Relaxed structures: AlNO4

Films of AlNO4 with (100) faces were cut to different thicknesses. Each has the bulk's composition, and bare surfaces. The in-plane lattice was held at the bulk's, and all atoms relaxed.

The (100) surface of AlNO4 (I-4), 4.6 Å film, relaxed in PBE (VASP):
12
Lattice="4.5761 0 0 0 6.5019 0 0 0 17.0692" pbc="T T F"
O 1.516 2.167 5.237
N 0.884 2.167 6.272
O 4.165 2.168 6.277
O 1.431 2.167 7.457
Al 3.285 2.167 7.956
O 3.432 0.542 8.534
O 3.432 3.793 8.535
Al 3.579 5.418 9.113
O 0.857 5.418 9.613
N 1.404 5.418 10.798
O 2.699 5.419 10.792
O 0.772 5.418 11.832

The (100) surface of AlNO4 (I-4), 6.9 Å film, relaxed in PBE (VASP):
18
Lattice="4.5761 0 0 0 6.5019 0 0 0 19.3573" pbc="T T F"
O 1.493 3.303 5.482
N 0.93 2.649 6.329
O 4.218 2.698 6.464
O 1.549 1.825 7.133
Al 3.227 2.017 7.905
O 3.807 0.56 8.482
O 3.059 3.53 8.799
O 1.396 5.047 8.937
N 2.288 4.309 9.679
Al 0 6.074 9.679
O 3.18 5.047 10.42
O 1.517 3.53 10.558
O 0.769 0.56 10.876
Al 1.349 2.017 11.452
O 3.027 1.825 12.224
O 0.358 2.698 12.894
N 3.646 2.649 13.028
O 3.083 3.303 13.876

The (100) surface of AlNO4 (I-4), 9.2 Å film, relaxed in PBE (VASP):
24
Lattice="4.5761 0 0 0 6.5019 0 0 0 21.6455" pbc="T T F"
O 1.629 3.255 5.385
N 1.073 2.699 6.304
O 4.368 2.806 6.465
O 1.695 1.931 7.158
Al 3.35 2.273 7.948
O 3.058 3.957 8.483
O 3.94 0.857 8.617
O 1.305 5.245 8.993
N 2.28 4.459 9.552
Al 4.491 6.189 9.728
O 1.704 3.422 10.277
O 3.127 5.168 10.374
O 3.737 1.917 11.271
O 0.584 0.171 11.369
Al 2.373 2.938 11.917
N 0.008 1.208 12.093
O 0.984 1.994 12.653
O 2.924 4.108 13.028
O 3.806 0.706 13.162
Al 3.514 5.524 13.697
O 0.593 5.182 14.487
O 2.496 6.057 15.181
N 1.215 5.95 15.342
O 0.659 0.004 16.261
